Relaxed structures: MnNi3

In MnNi3, one Ni atom in 24 was replaced by Si, As or Sn. All runs used one cell of 32 atoms, in which the atoms and the lattice relaxed.

Si substituting for Ni in MnNi3 (Pm-3m), 1 in 24, spin-polarized, relaxed in r2SCAN:
{"group": "P4/mmm", "cell": {"a": 7.135, "c": 7.02}, "sites": [["Mn", "4j", 0.2548, 0.2548, 0], ["Mn", "4k", 0.2493, 0.2493, 0.5], ["Ni", "1b", 0, 0, 0.5], ["Ni", "1c", 0.5, 0.5, 0], ["Ni", "1d", 0.5, 0.5, 0.5], ["Ni", "2e", 0, 0.5, 0.5], ["Ni", "2f", 0, 0.5, 0], ["Ni", "8s", 0, 0.2487, 0.246], ["Ni", "8t", 0.25, 0.5, 0.2514], ["Si", "1a", 0, 0, 0]]}

Si substituting for Ni in MnNi3 (Pm-3m), 1 in 24, spin-polarized, relaxed in PBEsol:
{"group": "P4/mmm", "cell": {"a": 7.045, "c": 6.963}, "sites": [["Mn", "4j", 0.2546, 0.2546, 0], ["Mn", "4k", 0.2494, 0.2494, 0.5], ["Ni", "1b", 0, 0, 0.5], ["Ni", "1c", 0.5, 0.5, 0], ["Ni", "1d", 0.5, 0.5, 0.5], ["Ni", "2e", 0, 0.5, 0.5], ["Ni", "2f", 0, 0.5, 0], ["Ni", "8s", 0, 0.2491, 0.2457], ["Ni", "8t", 0.2497, 0.5, 0.2509], ["Si", "1a", 0, 0, 0]]}

As substituting for Ni in MnNi3 (Pm-3m), 1 in 24, spin-polarized, relaxed in r2SCAN:
{"group": "P4/mmm", "cell": {"a": 7.158, "c": 7.056}, "sites": [["As", "1a", 0, 0, 0], ["Mn", "4j", 0.257, 0.257, 0], ["Mn", "4k", 0.2503, 0.2503, 0.5], ["Ni", "1b", 0, 0, 0.5], ["Ni", "1c", 0.5, 0.5, 0], ["Ni", "1d", 0.5, 0.5, 0.5], ["Ni", "2e", 0, 0.5, 0.5], ["Ni", "2f", 0, 0.5, 0], ["Ni", "8s", 0, 0.2521, 0.2502], ["Ni", "8t", 0.2505, 0.5, 0.2518]]}

As substituting for Ni in MnNi3 (Pm-3m), 1 in 24, spin-polarized, relaxed in PBEsol:
{"group": "P4/mmm", "cell": {"a": 7.058, "c": 6.996}, "sites": [["As", "1a", 0, 0, 0], ["Mn", "4j", 0.2563, 0.2563, 0], ["Mn", "4k", 0.2501, 0.2501, 0.5], ["Ni", "1b", 0, 0, 0.5], ["Ni", "1c", 0.5, 0.5, 0], ["Ni", "1d", 0.5, 0.5, 0.5], ["Ni", "2e", 0, 0.5, 0.5], ["Ni", "2f", 0, 0.5, 0], ["Ni", "8s", 0, 0.2518, 0.2492], ["Ni", "8t", 0.2502, 0.5, 0.2512]]}

Sn substituting for Ni in MnNi3 (Pm-3m), 1 in 24, spin-polarized, relaxed in r2SCAN:
{"group": "P4/mmm", "cell": {"a": 7.203, "c": 7.078}, "sites": [["Mn", "4j", 0.2618, 0.2618, 0], ["Mn", "4k", 0.2508, 0.2508, 0.5], ["Ni", "1b", 0, 0, 0.5], ["Ni", "1c", 0.5, 0.5, 0], ["Ni", "1d", 0.5, 0.5, 0.5], ["Ni", "2e", 0, 0.5, 0.5], ["Ni", "2f", 0, 0.5, 0], ["Ni", "8s", 0, 0.2574, 0.2547], ["Ni", "8t", 0.2513, 0.5, 0.2533], ["Sn", "1a", 0, 0, 0]]}

Sn substituting for Ni in MnNi3 (Pm-3m), 1 in 24, spin-polarized, relaxed in PBEsol:
{"group": "P4/mmm", "cell": {"a": 7.109, "c": 7.02}, "sites": [["Mn", "4j", 0.2617, 0.2617, 0], ["Mn", "4k", 0.2505, 0.2505, 0.5], ["Ni", "1b", 0, 0, 0.5], ["Ni", "1c", 0.5, 0.5, 0], ["Ni", "1d", 0.5, 0.5, 0.5], ["Ni", "2e", 0, 0.5, 0.5], ["Ni", "2f", 0, 0.5, 0], ["Ni", "8s", 0, 0.2571, 0.2545], ["Ni", "8t", 0.251, 0.5, 0.2528], ["Sn", "1a", 0, 0, 0]]}
